Relaxed structures from a DFT study of Li on Si's site in Si3N4 (P31c)

They can include metastable forms and reference structures, such as a clean host or a free molecule. Learned potentials proposed many of the starting structures, and made any amorphous part.

A periodic cell (LiN48Si35, charge +1), relaxed in HSE06:
84
Lattice="3.8763 -6.7139 5.6197 -7.7525 0 5.6197 -3.8763 -6.7139 -5.6197" pbc="T T T"
N -3.852 -6.712 -3.987
N -2.706 -8.879 -2.67
N -6.319 -6.71 -2.577
N -2.598 -4.604 -2.597
N -1.625 -11.275 -1.493
N -4.994 -9.374 -1.256
Si -3.592 -8.413 -1.307
N -8.777 -6.398 -1.266
N -1.007 -6.277 -1.262
N -3.869 -6.719 -1.169
Si -5.52 -6.131 -1.155
Si -2.602 -5.54 -1.173
N -5.607 -4.405 -1.202
N -1.14 -2.644 -1.235
N -1.201 -8.417 -0.489
Li -1.531 -10.391 0.009
Si -6.17 -9.611 0.005
Si -7.973 -7.281 -0.006
Si -5.218 -3.276 0.028
Si -2.308 -2.869 0.032
N -2.348 -8.502 0.062
Si -0.29 -6.987 0.12
N -6.324 -6.762 0.224
N -2.688 -4.565 0.23
N -5.509 -9.038 1.524
N -8.771 -7.03 1.533
Si -10.309 -7.84 1.602
Si -5.501 -7.305 1.637
N -1.049 -6.89 1.623
N -5.03 -4.088 1.556
N -1.677 -2.31 1.553
Si -1.611 -0.564 1.638
Si 0.271 -11.703 1.668
N -1.114 -10.832 1.686
Si -2.526 -7.73 1.736
N -3.882 -6.693 1.662
Si -3.564 -4.987 1.665
N -3.842 -11.201 2.51
N -7.739 -4.483 2.47
N 0.009 -4.496 2.47
Si -4.081 -12.884 2.823
Si -2.25 -10.563 2.834
Si -5.198 -10.201 2.77
Si -7.964 -6.162 2.782
Si 1.6 -3.867 2.781
Si -6.173 -3.829 2.811
Si -1.323 -3.46 2.797
Si -0.187 -6.141 2.905
Si -9.071 -3.471 2.892
N -6.488 -11.329 3.004
N -2.663 -8.848 2.999
N 1.372 -6.865 3.027
N -6.34 -6.726 3.023
N -2.62 -4.595 3.045
N -6.555 -2.154 3.016
N -4.971 -9.362 4.328
N -5.583 -4.432 4.337
Si -6.462 -12.335 4.412
Si -3.5 -8.388 4.436
N -1.03 -6.401 4.391
Si -5.514 -6.162 4.433
Si 2.252 -6.184 4.395
N -3.879 -6.713 4.456
Si -2.555 -5.578 4.472
Si -7.418 -1.722 4.454
N -0.004 -8.951 5.333
N -3.853 -2.245 5.289
Si -5.202 -3.284 5.589
Si -5.657 -9.894 5.74
Si -0.207 -7.266 5.651
N -6.532 -11.292 5.82
N -2.626 -8.822 5.839
N -6.359 -6.858 5.806
N 1.441 -6.766 5.825
N -2.666 -4.576 5.849
N -6.462 -2.115 5.806
N -5.043 -4.112 7.087
N -5.483 -9.081 7.178
N -1.025 -7.022 7.174
Si -2.556 -7.829 7.271
Si -5.514 -7.331 7.268
N -3.897 -6.724 7.258
Si -3.586 -5.014 7.26
N -3.863 -6.759 10.066

A periodic cell (LiN48Si35, net moment 1 μB), relaxed in HSE06:
84
Lattice="3.8763 -6.7139 5.6197 -7.7525 0 5.6197 -3.8763 -6.7139 -5.6197" pbc="T T T"
N -3.859 -6.683 -4.01
N -2.65 -8.833 -2.639
N -6.349 -6.705 -2.582
N -2.631 -4.558 -2.618
N -1.794 -11.245 -1.416
N -8.791 -6.371 -1.269
N -1.151 -6.43 -1.318
N -4.933 -9.348 -1.228
Si -3.498 -8.34 -1.203
N -3.922 -6.668 -1.209
Si -5.543 -6.118 -1.162
Si -2.63 -5.53 -1.211
N -5.635 -4.394 -1.188
N -1.145 -2.613 -1.245
Si -6.148 -9.59 0.004
Si -0.897 -7.542 -0.035
Si -7.979 -7.261 -0.013
Si -5.224 -3.274 0.045
Si -2.296 -2.876 0.031
N -2.388 -8.52 0.119
N -6.341 -6.753 0.215
N -2.686 -4.56 0.217
Li -2.409 -10.56 0.261
N -5.521 -9.022 1.53
N -8.773 -7.01 1.515
Si 0.238 -11.643 1.626
Si -10.308 -7.799 1.607
Si -5.526 -7.284 1.637
N -1.109 -6.944 1.578
N -5.027 -4.085 1.574
N -1.654 -2.3 1.558
N -1.197 -10.859 1.659
Si -2.601 -7.796 1.708
N -3.916 -6.684 1.677
Si -3.555 -4.995 1.657
Si -1.61 -0.546 1.65
N -3.857 -11.188 2.463
N 0.034 -4.484 2.517
N -7.74 -4.513 2.562
Si 1.594 -3.793 2.725
Si -4.099 -12.863 2.812
Si -5.188 -10.154 2.81
Si -7.996 -6.193 2.836
Si -0.209 -6.186 2.808
Si -6.178 -3.856 2.84
Si -1.313 -3.423 2.837
Si -2.265 -10.543 2.858
Si -9.069 -3.465 2.854
N -6.506 -11.285 3.018
N -2.68 -8.85 3.031
N 1.394 -6.817 3.002
N -6.352 -6.721 3.022
N -2.601 -4.576 3.035
N -6.527 -2.158 3.04
N -4.943 -9.391 4.35
N -3.845 -6.711 4.447
N -1.006 -6.4 4.351
Si -5.502 -6.208 4.424
Si 2.25 -6.249 4.401
N -5.568 -4.457 4.372
Si -6.45 -12.258 4.456
Si -3.525 -8.416 4.466
Si -2.537 -5.583 4.45
Si -7.414 -1.712 4.456
N 0.005 -8.954 5.343
N -3.846 -2.236 5.28
N -7.125 -8.223 5.391
Si -0.228 -7.272 5.633
Si -5.189 -3.278 5.586
Si -6.061 -9.568 5.651
N -6.632 -11.181 5.787
N -6.27 -7.051 5.75
N 1.424 -6.744 5.826
N -2.644 -4.566 5.834
N -6.463 -2.112 5.824
N -2.598 -8.801 5.856
N -5.014 -4.098 7.107
N -5.413 -9.086 7.182
N -1.031 -7.004 7.162
Si -3.542 -5.013 7.25
Si -2.549 -7.836 7.283
Si -5.473 -7.377 7.271
N -3.873 -6.708 7.276
N -3.856 -6.721 10.061

A periodic cell (LiN48Si35, charge -1), relaxed in HSE06:
84
Lattice="3.8763 -6.7139 5.6197 -7.7525 0 5.6197 -3.8763 -6.7139 -5.6197" pbc="T T T"
N -3.855 -6.688 -4.005
N -2.671 -8.847 -2.636
N -6.352 -6.703 -2.584
N -2.624 -4.569 -2.612
N -1.645 -11.203 -1.414
N -8.798 -6.373 -1.275
N -1.154 -6.432 -1.307
N -4.948 -9.352 -1.238
Si -3.505 -8.354 -1.208
N -3.93 -6.673 -1.198
Si -5.551 -6.12 -1.163
Si -2.636 -5.537 -1.205
N -5.642 -4.393 -1.171
N -1.143 -2.629 -1.249
Si -6.156 -9.599 -0.004
Si -0.901 -7.557 -0.033
Si -7.996 -7.267 -0.017
Si -2.297 -2.868 0.026
N -2.402 -8.51 0.127
Si -5.223 -3.265 0.051
Li -2.255 -10.547 0.215
N -6.352 -6.758 0.218
N -2.698 -4.555 0.215
N -5.526 -9.026 1.525
N -8.775 -7.021 1.521
Si 0.249 -11.651 1.628
Si -10.315 -7.823 1.616
Si -5.53 -7.29 1.638
N -1.116 -6.953 1.576
N -5.029 -4.082 1.578
N -1.669 -2.287 1.552
Si -1.615 -0.535 1.635
N -1.167 -10.836 1.694
Si -2.608 -7.794 1.716
N -3.923 -6.679 1.679
Si -3.555 -4.991 1.662
N 0.017 -4.479 2.449
N -3.848 -11.184 2.466
N -7.739 -4.519 2.558
Si -4.104 -12.859 2.809
Si -5.187 -10.161 2.807
Si -8.006 -6.198 2.841
Si -0.203 -6.159 2.789
Si -6.18 -3.854 2.845
Si 1.604 -3.846 2.819
Si -1.294 -3.431 2.809
Si -2.261 -10.545 2.868
Si -9.069 -3.471 2.851
N -6.482 -11.301 3.001
N -2.684 -8.853 3.038
N 1.384 -6.815 3
N -6.359 -6.726 3.024
N -2.606 -4.567 3.036
N -6.534 -2.16 3.037
N -4.948 -9.392 4.35
N -1.007 -6.391 4.342
Si -6.476 -12.264 4.447
N -3.847 -6.709 4.445
Si -5.505 -6.213 4.429
Si 2.246 -6.13 4.382
Si -2.537 -5.577 4.448
N -5.576 -4.463 4.374
Si -3.534 -8.414 4.467
Si -7.424 -1.701 4.456
N 0.001 -8.944 5.339
N -3.857 -2.242 5.284
N -7.127 -8.239 5.392
Si -0.21 -7.251 5.621
Si -5.207 -3.288 5.604
Si -6.065 -9.585 5.655
N -6.599 -11.204 5.803
N -6.27 -7.064 5.751
N 1.433 -6.728 5.817
N -2.657 -4.57 5.837
N -6.47 -2.111 5.817
N -2.607 -8.801 5.856
N -5.034 -4.101 7.112
N -5.413 -9.089 7.181
N -1.029 -7.006 7.155
Si -2.553 -7.829 7.283
Si -5.483 -7.374 7.286
N -3.877 -6.71 7.272
Si -3.568 -5.005 7.26
N -3.868 -6.729 10.061

A periodic cell (LiN48Si35, charge -2, net moment 1 μB), relaxed in HSE06:
84
Lattice="3.8763 -6.7139 5.6197 -7.7525 0 5.6197 -3.8763 -6.7139 -5.6197" pbc="T T T"
N -3.868 -6.726 -3.986
N -2.7 -8.863 -2.614
N -6.358 -6.705 -2.578
N -2.596 -4.616 -2.594
N -1.627 -11.238 -1.442
N -5.019 -9.327 -1.268
N -8.803 -6.405 -1.267
N -1.045 -6.371 -1.263
N -1.159 -2.639 -1.263
N -3.908 -6.68 -1.198
Si -5.528 -6.117 -1.165
Si -2.587 -5.578 -1.166
N -5.652 -4.39 -1.202
Si -3.521 -8.398 -1.144
Li -1.427 -10.12 0.004
Si -6.169 -9.594 -0.001
Si -7.985 -7.262 0.002
Si -0.299 -7.25 0.03
Si -5.25 -3.266 0.023
Si -2.314 -2.876 0.017
N -2.608 -8.676 0.2
N -6.34 -6.745 0.227
N -2.69 -4.563 0.228
N -5.58 -9.022 1.546
N -8.781 -7.028 1.541
N -1.691 -2.305 1.545
Si -10.322 -7.848 1.644
Si -2.574 -7.838 1.622
N -1.049 -6.992 1.567
N -5.033 -4.069 1.556
Si -1.629 -0.555 1.645
Si 0.261 -11.709 1.664
N -1.147 -10.876 1.695
Si -5.51 -7.284 1.653
N -3.898 -6.682 1.693
Si -3.566 -5 1.663
N -3.882 -11.183 2.522
N -7.745 -4.479 2.497
N -0.002 -4.487 2.483
Si -4.112 -12.86 2.825
Si -2.286 -10.528 2.819
Si -5.222 -10.154 2.82
Si -7.996 -6.16 2.825
Si -0.219 -6.166 2.831
Si -6.185 -3.824 2.814
Si 1.591 -3.845 2.831
Si -9.1 -3.452 2.818
Si -1.323 -3.434 2.82
N -6.497 -11.322 3.022
N -2.691 -8.833 3.037
N 1.364 -6.826 3.038
N -6.347 -6.682 3.035
N -2.625 -4.584 3.042
N -6.56 -2.141 3.026
N -5.568 -4.398 4.339
N -5.03 -9.342 4.357
N -1.041 -6.4 4.364
Si 2.234 -6.145 4.409
Si -6.478 -12.3 4.462
Si -3.568 -8.408 4.454
N -3.892 -6.703 4.479
Si -5.527 -6.134 4.464
Si -2.567 -5.58 4.464
Si -7.443 -1.711 4.459
N -7.607 -8.82 5.17
N -0.018 -8.952 5.331
N -3.867 -2.229 5.294
Si -6.173 -9.633 5.638
Si -0.225 -7.26 5.634
Si -5.214 -3.265 5.606
N 1.42 -6.762 5.827
N -6.365 -6.714 5.85
N -2.682 -4.566 5.848
N -6.489 -2.114 5.824
N -6.551 -11.296 5.854
N -2.639 -8.802 5.852
N -5.046 -4.078 7.113
N -5.536 -9.047 7.151
N -1.044 -7.01 7.165
Si -2.581 -7.817 7.274
Si -5.539 -7.313 7.264
N -3.908 -6.705 7.278
Si -3.593 -4.997 7.278
N -3.88 -6.748 10.074

A periodic cell (LiN48Si35, charge -3), relaxed in HSE06:
84
Lattice="3.8763 -6.7139 5.6197 -7.7525 0 5.6197 -3.8763 -6.7139 -5.6197" pbc="T T T"
N -3.86 -6.732 -3.99
N -2.711 -8.867 -2.607
N -6.355 -6.714 -2.577
N -2.587 -4.619 -2.598
N -1.641 -11.239 -1.428
N -5.047 -9.325 -1.284
N -8.797 -6.413 -1.269
N -1.029 -6.379 -1.258
N -1.154 -2.642 -1.276
N -3.899 -6.68 -1.201
Si -5.518 -6.116 -1.169
Si -2.564 -5.588 -1.17
N -5.654 -4.391 -1.202
Si -3.541 -8.411 -1.129
Li -1.357 -10.032 -0.012
Si -6.171 -9.594 0.001
Si -7.978 -7.263 0.004
Si -0.224 -7.315 -0.001
Si -5.246 -3.268 0.019
Si -2.308 -2.88 0.006
N -2.741 -8.741 0.248
N -6.332 -6.746 0.226
N -2.686 -4.564 0.221
N -8.77 -7.037 1.545
N -1.046 -7.002 1.533
N -1.688 -2.308 1.535
Si 0.27 -11.706 1.649
N -5.598 -9.024 1.554
Si -2.571 -7.85 1.609
N -5.025 -4.067 1.554
Si -1.623 -0.554 1.643
N -1.156 -10.914 1.694
Si -10.317 -7.853 1.652
Si -5.504 -7.286 1.658
N -3.896 -6.68 1.697
Si -3.561 -5.006 1.656
N -3.88 -11.188 2.515
N -7.739 -4.481 2.495
N -0.002 -4.491 2.477
Si -4.107 -12.861 2.823
Si -2.283 -10.531 2.806
Si -5.217 -10.155 2.829
Si -7.988 -6.165 2.835
Si -0.218 -6.183 2.8
Si -6.18 -3.826 2.812
Si 1.591 -3.848 2.843
Si -9.099 -3.447 2.789
Si -1.322 -3.439 2.812
N -6.487 -11.332 3.021
N -2.671 -8.834 3.042
N 1.367 -6.836 3.04
N -6.332 -6.669 3.039
N -2.623 -4.588 3.037
N -6.55 -2.141 3.025
N -5.551 -4.39 4.333
N -5.005 -9.36 4.357
Si -3.565 -8.419 4.449
N -1.034 -6.402 4.351
Si 2.231 -6.143 4.407
Si -6.472 -12.298 4.472
N -3.881 -6.707 4.479
Si -5.517 -6.129 4.481
Si -2.562 -5.586 4.458
Si -7.441 -1.711 4.455
N -7.65 -8.862 5.194
N -0.013 -8.955 5.323
N -3.869 -2.23 5.294
Si -6.243 -9.597 5.599
Si -0.221 -7.262 5.623
Si -5.213 -3.265 5.61
N 1.423 -6.771 5.826
N -2.681 -4.568 5.843
N -6.49 -2.114 5.826
N -6.523 -11.307 5.857
N -2.627 -8.8 5.851
N -6.337 -6.641 5.884
N -5.527 -9.04 7.129
N -5.034 -4.062 7.124
N -1.036 -7.013 7.159
Si -2.575 -7.818 7.272
Si -5.532 -7.309 7.257
N -3.894 -6.702 7.284
Si -3.588 -4.995 7.281
N -3.88 -6.749 10.073

A periodic cell (LiN48Si35, charge -2, net moment 1 μB), relaxed in HSE06:
84
Lattice="3.8763 -6.7139 5.6197 -7.7525 0 5.6197 -3.8763 -6.7139 -5.6197" pbc="T T T"
N -3.865 -6.727 -3.991
N -2.696 -8.866 -2.618
N -6.354 -6.709 -2.579
N -2.592 -4.614 -2.597
N -1.625 -11.236 -1.438
N -5.009 -9.334 -1.262
N -8.798 -6.407 -1.267
N -1.047 -6.373 -1.271
N -1.155 -2.639 -1.263
N -3.905 -6.679 -1.203
Si -5.525 -6.12 -1.167
Si -2.584 -5.577 -1.171
N -5.649 -4.392 -1.198
Si -3.514 -8.395 -1.149
Li -1.439 -10.131 0.018
Si -6.164 -9.596 0.001
Si -7.981 -7.266 0.002
Si -0.323 -7.267 0.024
Si -5.243 -3.268 0.025
Si -2.31 -2.879 0.017
N -2.566 -8.639 0.181
N -6.336 -6.748 0.224
N -2.687 -4.565 0.225
N -5.569 -9.024 1.546
N -8.779 -7.032 1.538
N -1.686 -2.308 1.545
Si -10.32 -7.849 1.641
Si -2.57 -7.834 1.624
N -1.048 -6.989 1.57
N -5.029 -4.072 1.558
Si -1.625 -0.557 1.644
Si 0.266 -11.71 1.661
N -1.145 -10.885 1.699
Si -5.508 -7.285 1.65
N -3.897 -6.683 1.69
Si -3.563 -5.001 1.661
N -3.875 -11.188 2.514
N -7.741 -4.481 2.497
N 0.002 -4.488 2.483
Si -4.108 -12.864 2.823
Si -2.281 -10.536 2.822
Si -5.215 -10.162 2.817
Si -7.992 -6.163 2.822
Si -0.215 -6.167 2.83
Si -6.182 -3.826 2.815
Si 1.594 -3.848 2.83
Si -9.094 -3.453 2.817
Si -1.317 -3.437 2.821
N -6.493 -11.326 3.019
N -2.688 -8.839 3.029
N 1.368 -6.826 3.034
N -6.343 -6.684 3.031
N -2.622 -4.585 3.042
N -6.555 -2.142 3.024
N -5.567 -4.402 4.339
N -5.01 -9.358 4.355
Si -3.559 -8.414 4.45
N -1.039 -6.402 4.362
Si 2.238 -6.146 4.406
Si -6.473 -12.302 4.46
N -3.89 -6.709 4.476
Si -5.528 -6.14 4.463
Si -2.567 -5.583 4.462
Si -7.438 -1.712 4.456
N -7.573 -8.808 5.155
N -0.012 -8.953 5.328
N -3.863 -2.234 5.294
Si -6.156 -9.636 5.633
Si -0.221 -7.262 5.631
Si -5.212 -3.269 5.606
N -6.55 -11.296 5.849
N -2.629 -8.802 5.847
N 1.425 -6.765 5.826
N -6.369 -6.735 5.842
N -2.678 -4.569 5.846
N -6.485 -2.114 5.822
N -5.527 -9.05 7.149
N -5.041 -4.082 7.114
N -1.039 -7.01 7.163
Si -2.575 -7.82 7.27
Si -5.536 -7.316 7.26
N -3.903 -6.708 7.274
Si -3.589 -5 7.276
N -3.877 -6.748 10.072

A periodic cell (LiN48Si35, charge +3), relaxed in DD-RSH-CAM:
84
Lattice="3.8763 -6.7139 5.6197 -7.7525 0 5.6197 -3.8763 -6.7139 -5.6197" pbc="T T T"
N -3.841 -6.661 -4.019
N -2.648 -8.761 -2.664
N -6.336 -6.679 -2.582
N -2.654 -4.457 -2.585
N -1.411 -10.742 -1.468
N -8.763 -6.385 -1.268
N -1.072 -6.262 -1.34
N -4.857 -9.301 -1.166
Si -3.396 -8.262 -1.163
N -3.886 -6.612 -1.224
Si -5.513 -6.086 -1.17
Si -2.614 -5.473 -1.202
N -5.625 -4.359 -1.215
N -1.233 -2.288 -1.246
N -0.854 -10.191 -0.712
Si -6.106 -9.554 0.033
Si -7.921 -7.236 -0.004
Si -0.613 -7.119 0.05
Si -5.238 -3.267 0.039
N -2.154 -8.282 0.062
Si -2.334 -2.85 0.131
N -6.292 -6.728 0.209
N -2.635 -4.527 0.241
Li -2.778 -11.419 0.585
N -8.753 -6.936 1.494
N -1.227 -10.917 1.604
N -5.515 -8.992 1.566
Si -10.268 -7.732 1.596
Si -5.479 -7.245 1.638
N -5.019 -4.082 1.555
N -1.638 -2.276 1.602
Si 0.246 -11.641 1.661
Si -2.501 -7.744 1.663
N -1.038 -6.835 1.664
N -3.859 -6.666 1.676
Si -3.535 -4.976 1.676
Si -1.584 -0.531 1.692
N -3.84 -11.186 2.441
Si 1.485 -3.647 2.492
N -7.768 -4.381 2.564
N 0.037 -4.429 2.616
Si -4.09 -12.867 2.828
Si -2.241 -10.503 2.839
Si -5.193 -10.171 2.772
Si -7.982 -6.087 2.786
Si -6.148 -3.832 2.821
Si -0.195 -6.106 2.922
Si -9.109 -3.364 2.881
Si -1.32 -3.371 2.916
N -6.497 -11.317 3.021
N -2.652 -8.815 2.991
N 1.414 -6.752 2.984
N -6.358 -6.636 2.979
N -6.495 -2.141 3.016
N -2.597 -4.538 3.069
N -4.937 -9.378 4.331
Si -6.422 -12.317 4.433
Si -3.493 -8.357 4.416
Si 2.278 -7.121 4.378
N -1.027 -6.358 4.416
Si -5.587 -6.174 4.436
N -5.57 -4.421 4.359
N -3.917 -6.69 4.471
Si -2.588 -5.551 4.474
Si -7.237 -1.706 4.466
N -3.803 -2.208 5.304
N -0.005 -8.935 5.376
Si -5.109 -3.278 5.567
Si -5.635 -9.876 5.74
Si -0.282 -7.272 5.676
N -6.538 -6.938 5.725
N -6.493 -11.287 5.839
N -2.617 -8.784 5.833
N 1.421 -6.759 5.817
N -2.666 -4.532 5.851
N -6.415 -2.145 5.864
Si -5.584 -7.284 7.139
N -5.02 -4.11 7.098
N -5.498 -9.023 7.16
N -1.061 -6.979 7.184
N -3.937 -6.71 7.232
Si -2.585 -7.812 7.259
Si -3.547 -5.026 7.252
N -3.813 -6.772 10.059

A periodic cell (LiN48Si35, charge +2, net moment 1 μB), relaxed in DD-RSH-CAM:
84
Lattice="3.8763 -6.7139 5.6197 -7.7525 0 5.6197 -3.8763 -6.7139 -5.6197" pbc="T T T"
N -3.844 -6.692 -4.009
N -2.684 -8.846 -2.676
N -6.304 -6.702 -2.582
N -2.606 -4.582 -2.613
N -4.976 -9.364 -1.255
Si -3.574 -8.392 -1.302
N -8.746 -6.381 -1.274
N -0.996 -6.282 -1.28
N -3.853 -6.709 -1.18
Si -5.497 -6.125 -1.16
Si -2.578 -5.539 -1.193
N -5.585 -4.397 -1.206
N -1.135 -2.609 -1.245
N -1.2 -8.553 -0.434
Si -6.159 -9.593 0.006
Si -7.946 -7.265 -0.005
Si -5.199 -3.274 0.035
Si -2.289 -2.881 0.029
N -2.353 -8.542 0.075
Si -0.295 -7.034 0.077
N -6.297 -6.765 0.212
N -2.674 -4.564 0.215
Li -2.683 -11.229 0.439
N -5.493 -9.029 1.523
N -8.752 -7.002 1.52
N -1.656 -2.303 1.545
Si 0.255 -11.669 1.642
N -1.173 -10.863 1.615
Si -10.288 -7.799 1.59
Si -5.48 -7.291 1.634
N -1.024 -6.9 1.6
N -5.013 -4.085 1.559
Si -1.59 -0.56 1.649
Si -2.506 -7.734 1.728
N -3.857 -6.696 1.653
Si -3.547 -4.99 1.65
N -3.812 -11.194 2.45
N -7.727 -4.462 2.484
N 0.032 -4.48 2.521
Si 1.591 -3.8 2.734
Si -4.059 -12.882 2.816
Si -2.209 -10.543 2.846
Si -5.174 -10.19 2.762
Si -7.951 -6.141 2.784
Si -6.158 -3.824 2.815
Si -1.326 -3.442 2.807
Si -0.186 -6.143 2.883
Si -9.066 -3.462 2.885
N -6.474 -11.32 3.003
N -2.637 -8.84 3.001
N 1.404 -6.812 3.005
N -6.321 -6.698 3.008
N -2.594 -4.601 3.028
N -6.541 -2.144 3.016
N 2.026 -4.547 4.233
N -4.93 -9.383 4.327
N -5.565 -4.422 4.349
Si -6.416 -12.32 4.415
Si -3.477 -8.383 4.434
N -1.012 -6.397 4.382
Si 2.273 -6.264 4.393
Si -5.501 -6.157 4.424
Si -7.397 -1.717 4.449
N -3.863 -6.71 4.451
Si -2.547 -5.573 4.459
N 0.02 -8.951 5.343
N -3.839 -2.232 5.306
Si -0.22 -7.283 5.648
Si -5.183 -3.271 5.593
Si -5.647 -9.882 5.734
N -6.52 -11.277 5.806
N -2.592 -8.804 5.834
N -6.357 -6.876 5.781
N 1.429 -6.721 5.835
N -2.654 -4.564 5.836
N -6.443 -2.098 5.808
N -5.015 -4.095 7.117
N -5.473 -9.068 7.171
Si -5.498 -7.323 7.234
N -1.016 -7.009 7.17
N -3.883 -6.715 7.246
Si -3.551 -5.015 7.244
Si -2.544 -7.827 7.269
N -3.843 -6.73 10.05

A periodic cell (LiN48Si35, charge +1), relaxed in DD-RSH-CAM:
84
Lattice="3.8763 -6.7139 5.6197 -7.7525 0 5.6197 -3.8763 -6.7139 -5.6197" pbc="T T T"
N -3.85 -6.716 -3.991
N -2.711 -8.88 -2.67
N -6.315 -6.701 -2.584
N -2.59 -4.609 -2.602
N -1.634 -11.282 -1.493
N -4.999 -9.369 -1.257
Si -3.598 -8.407 -1.311
N -8.774 -6.401 -1.266
N -1.006 -6.269 -1.259
N -3.87 -6.715 -1.176
Si -5.519 -6.129 -1.159
Si -2.601 -5.538 -1.176
N -5.607 -4.403 -1.198
N -1.141 -2.642 -1.234
N -1.218 -8.413 -0.478
Li -1.546 -10.407 0.017
Si -6.171 -9.61 0.008
Si -7.971 -7.281 -0.002
Si -5.217 -3.275 0.032
Si -2.308 -2.869 0.034
N -2.355 -8.491 0.065
Si -0.293 -6.98 0.118
N -6.319 -6.771 0.216
N -2.698 -4.562 0.225
N -5.509 -9.039 1.528
N -8.769 -7.027 1.536
Si -10.306 -7.841 1.602
Si -5.5 -7.304 1.635
N -1.048 -6.888 1.622
N -5.031 -4.086 1.559
N -1.677 -2.312 1.554
Si -1.61 -0.565 1.634
Si 0.274 -11.707 1.669
N -1.114 -10.845 1.696
Si -2.527 -7.723 1.738
N -3.882 -6.691 1.661
Si -3.565 -4.986 1.663
N -3.84 -11.201 2.523
N -7.738 -4.479 2.484
N 0.007 -4.494 2.485
Si -4.079 -12.883 2.824
Si -2.249 -10.564 2.839
Si -5.195 -10.204 2.773
Si -7.965 -6.157 2.786
Si 1.597 -3.869 2.785
Si -6.173 -3.827 2.814
Si -1.325 -3.46 2.799
Si -0.186 -6.141 2.904
Si -9.07 -3.469 2.894
N -6.481 -11.339 2.997
N -2.668 -8.847 2.994
N 1.375 -6.858 3.016
N -6.337 -6.713 3.016
N -2.615 -4.603 3.039
N -6.562 -2.154 3.011
N -4.961 -9.372 4.334
N -5.58 -4.429 4.339
Si -6.459 -12.338 4.41
Si -3.498 -8.389 4.435
N -1.029 -6.403 4.39
Si -5.514 -6.16 4.429
Si 2.253 -6.188 4.387
N -3.88 -6.715 4.452
Si -2.555 -5.58 4.469
Si -7.418 -1.721 4.453
N -0.004 -8.951 5.349
N -3.853 -2.245 5.309
Si -5.202 -3.283 5.594
Si -5.651 -9.902 5.741
Si -0.206 -7.267 5.653
N -6.531 -11.294 5.817
N -2.618 -8.814 5.835
N -6.362 -6.862 5.799
N 1.446 -6.779 5.817
N -2.676 -4.574 5.841
N -6.456 -2.108 5.802
N -5.044 -4.111 7.091
N -5.48 -9.084 7.175
N -1.024 -7.019 7.174
Si -2.555 -7.828 7.268
Si -5.515 -7.333 7.261
N -3.898 -6.725 7.252
Si -3.587 -5.015 7.257
N -3.861 -6.759 10.06

A periodic cell (LiN48Si35, net moment 1 μB), relaxed in DD-RSH-CAM:
84
Lattice="3.8763 -6.7139 5.6197 -7.7525 0 5.6197 -3.8763 -6.7139 -5.6197" pbc="T T T"
N -3.854 -6.691 -4.015
N -2.662 -8.838 -2.642
N -6.346 -6.696 -2.589
N -2.627 -4.564 -2.624
N -1.78 -11.247 -1.418
N -8.787 -6.375 -1.266
N -1.155 -6.425 -1.316
N -4.936 -9.349 -1.233
Si -3.499 -8.34 -1.204
N -3.924 -6.667 -1.212
Si -5.542 -6.116 -1.166
Si -2.635 -5.529 -1.214
N -5.632 -4.39 -1.175
N -1.146 -2.611 -1.247
Si -6.147 -9.589 0.004
Si -0.893 -7.535 -0.038
Si -7.978 -7.264 -0.006
Si -2.296 -2.877 0.03
N -2.385 -8.502 0.119
Si -5.223 -3.27 0.056
N -6.338 -6.76 0.209
N -2.699 -4.559 0.212
Li -2.351 -10.541 0.269
N -5.523 -9.023 1.531
N -8.771 -7.01 1.522
Si 0.243 -11.653 1.626
Si -10.304 -7.807 1.606
Si -5.524 -7.285 1.634
N -1.117 -6.951 1.575
N -5.029 -4.083 1.581
N -1.658 -2.3 1.556
Si -1.607 -0.547 1.646
N -1.192 -10.87 1.688
Si -2.608 -7.795 1.711
N -3.917 -6.681 1.673
Si -3.557 -4.994 1.658
N -3.859 -11.183 2.481
N 0.029 -4.491 2.521
N -7.739 -4.509 2.578
Si 1.584 -3.799 2.727
Si -4.098 -12.858 2.815
Si -5.193 -10.155 2.813
Si -7.997 -6.187 2.841
Si -0.215 -6.188 2.803
Si -6.178 -3.853 2.846
Si -1.309 -3.426 2.829
Si -2.27 -10.549 2.874
Si -9.071 -3.465 2.854
N -6.501 -11.295 3.008
N -2.691 -8.858 3.028
N 1.39 -6.812 2.996
N -6.35 -6.709 3.015
N -2.594 -4.58 3.031
N -6.538 -2.157 3.032
N -4.949 -9.386 4.35
N -3.846 -6.71 4.442
N -1.004 -6.398 4.352
Si 2.251 -6.254 4.393
Si -5.5 -6.207 4.42
Si -2.539 -5.585 4.446
N -5.566 -4.454 4.375
Si -6.447 -12.258 4.451
Si -3.53 -8.414 4.462
Si -7.415 -1.708 4.452
N -3.848 -2.238 5.298
N 0.005 -8.953 5.36
N -7.12 -8.218 5.398
Si -0.229 -7.272 5.636
Si -5.191 -3.278 5.594
Si -6.064 -9.567 5.651
N -6.256 -7.058 5.747
N -6.643 -11.179 5.781
N -2.596 -8.794 5.847
N 1.427 -6.757 5.817
N -2.653 -4.564 5.825
N -6.46 -2.106 5.813
N -5.019 -4.103 7.111
N -5.418 -9.088 7.182
N -1.029 -7.003 7.166
Si -3.544 -5.016 7.244
Si -2.549 -7.833 7.278
Si -5.475 -7.379 7.271
N -3.874 -6.71 7.272
N -3.854 -6.718 10.055
